Relaxed structures: La5Pb2O12

In La5Pb2O12, a fraction x of the Pb atoms was replaced by Si. Every composition used one cell of 19 atoms with 2 of these sites, and the atoms and the lattice relaxed.

La5Pb2O12 (C2/m), relaxed in PBEsol:
{"group": "C2/m", "cell": {"a": 13.122, "b": 6.304, "c": 7.766, "beta": 107.23}, "sites": [["La", "2a", 0, 0, 0], ["La", "4i", 0.1966, 0.5, 0.3358], ["La", "4i", 0.1975, 0.5, 0.861], ["O", "4i", 0.0007, 0, 0.3055], ["O", "4i", 0.0016, 0.5, 0.3056], ["O", "8j", 0.1563, 0.2478, 0.0745], ["O", "8j", 0.1707, 0.2706, 0.5887], ["Pb", "4h", 0, 0.2445, 0.5]]}

La5Pb2O12 (C2/m), relaxed in HSE12:
{"group": "C2/m", "cell": {"a": 13.167, "b": 6.318, "c": 7.765, "beta": 107.13}, "sites": [["La", "2a", 0, 0, 0], ["La", "4i", 0.1963, 0.5, 0.8592], ["La", "4i", 0.1969, 0.5, 0.3389], ["O", "4i", 0.0015, 0, 0.3107], ["O", "4i", 0.002, 0.5, 0.3119], ["O", "8j", 0.1556, 0.2477, 0.0736], ["O", "8j", 0.1684, 0.2696, 0.589], ["Pb", "4h", 0, 0.244, 0.5]]}

La5PbSiO12 (C2), relaxed in r2SCAN:
{"group": "C2", "cell": {"a": 12.933, "b": 6.147, "c": 7.717, "beta": 107.24}, "sites": [["La", "2a", 0, 0.0122, 0], ["La", "4c", 0.1918, 0.4853, 0.8563], ["La", "4c", 0.1929, 0.4915, 0.3347], ["O", "4c", 0.0009, 0.4723, 0.334], ["O", "4c", 0.0012, 0.0543, 0.6724], ["O", "4c", 0.1442, 0.2555, 0.5723], ["O", "4c", 0.1533, 0.745, 0.079], ["O", "4c", 0.1562, 0.2411, 0.0768], ["O", "4c", 0.1692, 0.7311, 0.5812], ["Pb", "2b", 0, 0.7756, 0.5], ["Si", "2b", 0, 0.2601, 0.5]]}

La5PbSiO12 (C2), relaxed in HSE06:
{"group": "C2", "cell": {"a": 12.891, "b": 6.122, "c": 7.715, "beta": 107.32}, "sites": [["La", "2a", 0, 0.0126, 0], ["La", "4c", 0.1919, 0.4855, 0.8569], ["La", "4c", 0.1926, 0.4906, 0.3341], ["O", "4c", 0.0009, 0.4734, 0.3346], ["O", "4c", 0.0014, 0.053, 0.6712], ["O", "4c", 0.1441, 0.2565, 0.5721], ["O", "4c", 0.1537, 0.7447, 0.0798], ["O", "4c", 0.156, 0.2412, 0.0768], ["O", "4c", 0.1685, 0.7307, 0.5807], ["Pb", "2b", 0, 0.7753, 0.5], ["Si", "2b", 0, 0.2607, 0.5]]}

La5PbSiO12 (C2), relaxed in HSE12:
{"group": "C2", "cell": {"a": 12.874, "b": 6.11, "c": 7.709, "beta": 107.31}, "sites": [["La", "2a", 0, 0.0125, 0], ["La", "4c", 0.1918, 0.4858, 0.8569], ["La", "4c", 0.1925, 0.4906, 0.334], ["O", "4c", 0.0009, 0.4736, 0.3352], ["O", "4c", 0.0015, 0.0528, 0.6706], ["O", "4c", 0.1439, 0.2559, 0.5719], ["O", "4c", 0.1537, 0.7447, 0.08], ["O", "4c", 0.1561, 0.2414, 0.077], ["O", "4c", 0.168, 0.731, 0.5804], ["Pb", "2b", 0, 0.7752, 0.5], ["Si", "2b", 0, 0.2608, 0.5]]}

La5Si2O12 (C2/m), unstable to distortion according to a learned potential, relaxed in PBEsol:
{"group": "C2/m", "cell": {"a": 12.579, "b": 5.777, "c": 7.706, "beta": 107.2}, "sites": [["La", "2a", 0, 0, 0], ["La", "4i", 0.1853, 0.5, 0.8529], ["La", "4i", 0.1957, 0.5, 0.3402], ["O", "4i", 0.0017, 0, 0.659], ["O", "4i", 0.0021, 0.5, 0.3446], ["O", "8j", 0.1455, 0.2535, 0.5701], ["O", "8j", 0.1564, 0.2491, 0.0834], ["Si", "4h", 0, 0.2404, 0.5]]}
